Relaxed structures: Hf2MoN3

In Hf2MoN3, one N atom in 24 (site 3 of 3) was replaced by C or O. All runs used one cell of 48 atoms, in which the atoms and the lattice relaxed.

Hf2MoN3 (P-6m2), relaxed in HSE06:
{"group": "P-6m2", "cell": {"a": 3.033, "c": 16.481}, "sites": [["Hf", "1a", 0, 0, 0], ["Hf", "1d", "1/3", "2/3", 0.5], ["Hf", "2h", "1/3", "2/3", 0.1654], ["Mo", "2g", 0, 0, 0.3332], ["N", "2i", "2/3", "1/3", 0.0823], ["N", "2i", "2/3", "1/3", 0.256], ["N", "2i", "2/3", "1/3", 0.4101]]}

Hf2MoN3 (P-6m2), relaxed in HISS:
{"group": "P-6m2", "cell": {"a": 3.027, "c": 16.435}, "sites": [["Hf", "1a", 0, 0, 0], ["Hf", "1d", "1/3", "2/3", 0.5], ["Hf", "2h", "1/3", "2/3", 0.1653], ["Mo", "2g", 0, 0, 0.3331], ["N", "2i", "2/3", "1/3", 0.0821], ["N", "2i", "2/3", "1/3", 0.2562], ["N", "2i", "2/3", "1/3", 0.4099]]}

C substituting for N (site 3 of 3) in Hf2MoN3 (P-6m2), 1 in 24, relaxed in r2SCAN:
{"group": "P3m1", "cell": {"a": 6.1, "c": 16.524}, "sites": [["C", "1a", 0, 0, 0.9173], ["Hf", "1b", "1/3", "2/3", 0.1658], ["Hf", "1b", "1/3", "2/3", 0.4998], ["Hf", "1b", "1/3", "2/3", 0.834], ["Hf", "1c", "2/3", "1/3", 0.0006], ["Hf", "3d", 0.167, 0.334, 0.9991], ["Hf", "3d", 0.3323, 0.1661, 0.1659], ["Hf", "3d", 0.3324, 0.1662, 0.8356], ["Hf", "3d", 0.3333, 0.1666, 0.4998], ["Mo", "1c", "2/3", "1/3", 0.3338], ["Mo", "1c", "2/3", "1/3", 0.6677], ["Mo", "3d", 0.1665, 0.3329, 0.6662], ["Mo", "3d", 0.1682, 0.3364, 0.3337], ["N", "1a", 0, 0, 0.0844], ["N", "1a", 0, 0, 0.2543], ["N", "1a", 0, 0, 0.4116], ["N", "1a", 0, 0, 0.5874], ["N", "1a", 0, 0, 0.744], ["N", "3d", 0.002, 0.501, 0.7453], ["N", "3d", 0.5002, 0.0005, 0.5881], ["N", "3d", 0.5004, 0.0008, 0.917], ["N", "3d", 0.5005, 0.001, 0.4121], ["N", "3d", 0.5006, 0.0012, 0.2541], ["N", "3d", 0.5011, 0.0021, 0.0829]]}

C substituting for N (site 3 of 3) in Hf2MoN3 (P-6m2), 1 in 24, relaxed in PBEsol:
{"group": "P3m1", "cell": {"a": 6.075, "c": 16.348}, "sites": [["C", "1a", 0, 0, 0.9168], ["Hf", "1b", "1/3", "2/3", 0.1667], ["Hf", "1b", "1/3", "2/3", 0.4998], ["Hf", "1b", "1/3", "2/3", 0.8332], ["Hf", "1c", "2/3", "1/3", 0.0006], ["Hf", "3d", 0.167, 0.334, 0.9993], ["Hf", "3d", 0.3328, 0.1664, 0.1668], ["Hf", "3d", 0.3329, 0.1665, 0.8345], ["Hf", "3d", 0.3333, 0.1666, 0.4998], ["Mo", "1c", "2/3", "1/3", 0.3348], ["Mo", "1c", "2/3", "1/3", 0.6668], ["Mo", "3d", 0.1664, 0.3329, 0.6655], ["Mo", "3d", 0.168, 0.3361, 0.3343], ["N", "1a", 0, 0, 0.0852], ["N", "1a", 0, 0, 0.2547], ["N", "1a", 0, 0, 0.412], ["N", "1a", 0, 0, 0.5868], ["N", "1a", 0, 0, 0.7436], ["N", "3d", 0.0021, 0.501, 0.7447], ["N", "3d", 0.5002, 0.0005, 0.5873], ["N", "3d", 0.5003, 0.0006, 0.9164], ["N", "3d", 0.5003, 0.0006, 0.4126], ["N", "3d", 0.5005, 0.0011, 0.2545], ["N", "3d", 0.5009, 0.0017, 0.0838]]}

C substituting for N (site 3 of 3) in Hf2MoN3 (P-6m2), 1 in 24, relaxed in HSE06:
{"group": "P3m1", "cell": {"a": 6.076, "c": 16.49}, "sites": [["C", "1a", 0, 0, 0.9174], ["Hf", "1b", "1/3", "2/3", 0.1655], ["Hf", "1b", "1/3", "2/3", 0.4999], ["Hf", "1b", "1/3", "2/3", 0.8345], ["Hf", "1c", "2/3", "1/3", 0.0006], ["Hf", "3d", 0.167, 0.334, 0.999], ["Hf", "3d", 0.3318, 0.1659, 0.1656], ["Hf", "3d", 0.332, 0.166, 0.8356], ["Hf", "3d", 0.3334, 0.1667, 0.4998], ["Mo", "1c", "2/3", "1/3", 0.3336], ["Mo", "1c", "2/3", "1/3", 0.6679], ["Mo", "3d", 0.1669, 0.3338, 0.6661], ["Mo", "3d", 0.1675, 0.3349, 0.3334], ["N", "1a", 0, 0, 0.0842], ["N", "1a", 0, 0, 0.2562], ["N", "1a", 0, 0, 0.4103], ["N", "1a", 0, 0, 0.5893], ["N", "1a", 0, 0, 0.7422], ["N", "3d", 0.0022, 0.5011, 0.7434], ["N", "3d", 0.5002, 0.0004, 0.4106], ["N", "3d", 0.5005, 0.0011, 0.2562], ["N", "3d", 0.5005, 0.0011, 0.59], ["N", "3d", 0.5006, 0.0012, 0.9169], ["N", "3d", 0.5011, 0.0021, 0.0826]]}

C substituting for N (site 3 of 3) in Hf2MoN3 (P-6m2), 1 in 24, relaxed in HISS:
{"group": "P3m1", "cell": {"a": 6.065, "c": 16.434}, "sites": [["C", "1a", 0, 0, 0.9174], ["Hf", "1b", "1/3", "2/3", 0.1655], ["Hf", "1b", "1/3", "2/3", 0.4999], ["Hf", "1b", "1/3", "2/3", 0.8346], ["Hf", "1c", "2/3", "1/3", 0.0004], ["Hf", "3d", 0.1669, 0.3338, 0.9989], ["Hf", "3d", 0.3314, 0.1657, 0.1657], ["Hf", "3d", 0.3317, 0.1658, 0.8356], ["Hf", "3d", 0.3333, 0.1667, 0.4998], ["Mo", "1c", "2/3", "1/3", 0.3334], ["Mo", "1c", "2/3", "1/3", 0.6679], ["Mo", "3d", 0.1669, 0.3338, 0.6663], ["Mo", "3d", 0.1674, 0.3348, 0.3333], ["N", "1a", 0, 0, 0.0841], ["N", "1a", 0, 0, 0.2564], ["N", "1a", 0, 0, 0.4103], ["N", "1a", 0, 0, 0.5896], ["N", "1a", 0, 0, 0.7421], ["N", "3d", 0.0021, 0.5011, 0.7434], ["N", "3d", 0.5002, 0.0005, 0.4103], ["N", "3d", 0.5005, 0.0011, 0.5903], ["N", "3d", 0.5006, 0.0011, 0.2564], ["N", "3d", 0.5006, 0.0013, 0.917], ["N", "3d", 0.5012, 0.0023, 0.0825]]}

O substituting for N (site 3 of 3) in Hf2MoN3 (P-6m2), 1 in 24, relaxed in r2SCAN:
{"group": "P3m1", "cell": {"a": 6.079, "c": 16.591}, "sites": [["Hf", "1b", "1/3", "2/3", 0.167], ["Hf", "1b", "1/3", "2/3", 0.4999], ["Hf", "1b", "1/3", "2/3", 0.8344], ["Hf", "1c", "2/3", "1/3", 0.999], ["Hf", "3d", 0.1688, 0.3376, 0.0024], ["Hf", "3d", 0.3334, 0.1667, 0.4999], ["Hf", "3d", 0.3334, 0.1667, 0.166], ["Hf", "3d", 0.3379, 0.1689, 0.8319], ["Mo", "1c", "2/3", "1/3", 0.3335], ["Mo", "1c", "2/3", "1/3", 0.6649], ["Mo", "3d", 0.1656, 0.3311, 0.666], ["Mo", "3d", 0.1664, 0.3329, 0.3339], ["N", "1a", 0, 0, 0.0818], ["N", "1a", 0, 0, 0.2543], ["N", "1a", 0, 0, 0.412], ["N", "1a", 0, 0, 0.588], ["N", "1a", 0, 0, 0.7471], ["N", "3d", 0.0001, 0.5, 0.4118], ["N", "3d", 0.0002, 0.5001, 0.2542], ["N", "3d", 0.0004, 0.5002, 0.9173], ["N", "3d", 0.0012, 0.5006, 0.5877], ["N", "3d", 0.5, 0, 0.7455], ["N", "3d", 0.5001, 0.0002, 0.0837], ["O", "1a", 0, 0, 0.9171]]}

O substituting for N (site 3 of 3) in Hf2MoN3 (P-6m2), 1 in 24, relaxed in PBEsol:
{"group": "P3m1", "cell": {"a": 6.054, "c": 16.418}, "sites": [["Hf", "1b", "1/3", "2/3", 0.1678], ["Hf", "1b", "1/3", "2/3", 0.5], ["Hf", "1b", "1/3", "2/3", 0.8335], ["Hf", "1c", "2/3", "1/3", 0.9991], ["Hf", "3d", 0.1687, 0.3373, 0.0021], ["Hf", "3d", 0.3333, 0.1667, 0.5], ["Hf", "3d", 0.3334, 0.1667, 0.1668], ["Hf", "3d", 0.3377, 0.1689, 0.8311], ["Mo", "1c", "2/3", "1/3", 0.3344], ["Mo", "1c", "2/3", "1/3", 0.6643], ["Mo", "3d", 0.1653, 0.3307, 0.6653], ["Mo", "3d", 0.1665, 0.3329, 0.3347], ["N", "1a", 0, 0, 0.0825], ["N", "1a", 0, 0, 0.2548], ["N", "1a", 0, 0, 0.4126], ["N", "1a", 0, 0, 0.5874], ["N", "1a", 0, 0, 0.7469], ["N", "3d", 0.0001, 0.5001, 0.2548], ["N", "3d", 0.0001, 0.5001, 0.4124], ["N", "3d", 0.0002, 0.5001, 0.7452], ["N", "3d", 0.0004, 0.5002, 0.9164], ["N", "3d", 0.0013, 0.5007, 0.5872], ["N", "3d", 0.5, 0, 0.0843], ["O", "1a", 0, 0, 0.9161]]}

O substituting for N (site 3 of 3) in Hf2MoN3 (P-6m2), 1 in 24, relaxed in HSE06:
{"group": "P3m1", "cell": {"a": 6.059, "c": 16.517}, "sites": [["Hf", "1b", "1/3", "2/3", 0.1668], ["Hf", "1b", "1/3", "2/3", 0.4998], ["Hf", "1b", "1/3", "2/3", 0.8344], ["Hf", "1c", "2/3", "1/3", 0.9988], ["Hf", "3d", 0.1688, 0.3375, 0.0026], ["Hf", "3d", 0.3333, 0.1667, 0.1659], ["Hf", "3d", 0.3335, 0.1668, 0.4999], ["Hf", "3d", 0.3375, 0.1687, 0.8322], ["Mo", "1c", "2/3", "1/3", 0.3332], ["Mo", "1c", "2/3", "1/3", 0.6651], ["Mo", "3d", 0.1658, 0.3316, 0.6662], ["Mo", "3d", 0.1665, 0.333, 0.3338], ["N", "1a", 0, 0, 0.0813], ["N", "1a", 0, 0, 0.2555], ["N", "1a", 0, 0, 0.4107], ["N", "1a", 0, 0, 0.5894], ["N", "1a", 0, 0, 0.7454], ["N", "3d", 0.0001, 0.5, 0.4104], ["N", "3d", 0.0002, 0.5001, 0.2551], ["N", "3d", 0.0006, 0.5003, 0.9178], ["N", "3d", 0.0013, 0.5006, 0.5889], ["N", "3d", 0.5002, 0.0004, 0.7444], ["N", "3d", 0.5003, 0.0006, 0.0835], ["O", "1a", 0, 0, 0.9175]]}

O substituting for N (site 3 of 3) in Hf2MoN3 (P-6m2), 1 in 24, relaxed in HISS:
{"group": "P3m1", "cell": {"a": 6.035, "c": 16.544}, "sites": [["Hf", "1b", "1/3", "2/3", 0.1664], ["Hf", "1b", "1/3", "2/3", 0.4996], ["Hf", "1b", "1/3", "2/3", 0.8348], ["Hf", "1c", "2/3", "1/3", 0.9992], ["Hf", "3d", 0.1688, 0.3377, 0.0026], ["Hf", "3d", 0.3331, 0.1665, 0.1655], ["Hf", "3d", 0.3334, 0.1667, 0.4998], ["Hf", "3d", 0.3377, 0.1688, 0.8327], ["Mo", "1c", "2/3", "1/3", 0.3326], ["Mo", "1c", "2/3", "1/3", 0.6656], ["Mo", "3d", 0.1662, 0.3325, 0.6665], ["Mo", "3d", 0.1666, 0.3333, 0.3334], ["N", "1a", 0, 0, 0.0815], ["N", "1a", 0, 0, 0.2566], ["N", "1a", 0, 0, 0.4098], ["N", "1a", 0, 0, 0.5901], ["N", "1a", 0, 0, 0.7438], ["N", "3d", 0.0003, 0.5001, 0.9181], ["N", "3d", 0.0003, 0.5001, 0.2564], ["N", "3d", 0.0009, 0.5004, 0.5898], ["N", "3d", 0.5002, 0.0003, 0.4095], ["N", "3d", 0.5002, 0.0005, 0.0835], ["N", "3d", 0.5003, 0.0005, 0.7429], ["O", "1a", 0, 0, 0.9182]]}
